Relaxed structures: BiAlO3

Biaxial strain was applied to BiAlO3 in the (0001) plane. Positive strain is tensile. Indices refer to the conventional cell of the ordered crystal (R3c). The atoms and the rest of the lattice relaxed, so that the only stress is the imposed one.

BiAlO3 (R3c), relaxed in PBEsol (GPAW):
{"group": "R3c", "cell": {"a": 5.374, "c": 13.296}, "sites": [["Al", "6a", 0, 0, 0.3521], ["Bi", "6a", 0, 0, 0.1251], ["O", "18b", 0.1258, 0.3447, 0.4243]]}

BiAlO3 (R3c), -1% biaxial strain in the (0001) plane, relaxed in PBEsol (GPAW):
{"group": "R3c", "cell": {"a": 5.321, "c": 13.359}, "sites": [["Al", "6a", 0, 0, 0.1484], ["Bi", "6a", 0, 0, 0.3752], ["O", "18b", 0.0106, 0.4607, 0.9088]]}

BiAlO3 (R3c), -2% biaxial strain in the (0001) plane, relaxed in PBEsol (GPAW):
{"group": "R3c", "cell": {"a": 5.267, "c": 13.425}, "sites": [["Al", "6a", 0, 0, 0.3511], ["Bi", "6a", 0, 0, 0.1245], ["O", "18b", 0.1294, 0.3433, 0.4248]]}

BiAlO3 (R3c), -3% biaxial strain in the (0001) plane, relaxed in PBEsol (GPAW):
{"group": "R3c", "cell": {"a": 5.213, "c": 13.497}, "sites": [["Al", "6a", 0, 0, 0.1493], ["Bi", "6a", 0, 0, 0.3756], ["O", "18b", 0.0093, 0.4651, 0.9083]]}

BiAlO3 (R3c), -3% biaxial strain in the (0001) plane, other dimensions held, relaxed in PBEsol (GPAW):
{"group": "R3c", "cell": {"a": 5.213, "c": 13.297}, "sites": [["Al", "6a", 0, 0, 0.1491], ["Bi", "6a", 0, 0, 0.3781], ["O", "18b", 0.0091, 0.4627, 0.9076]]}
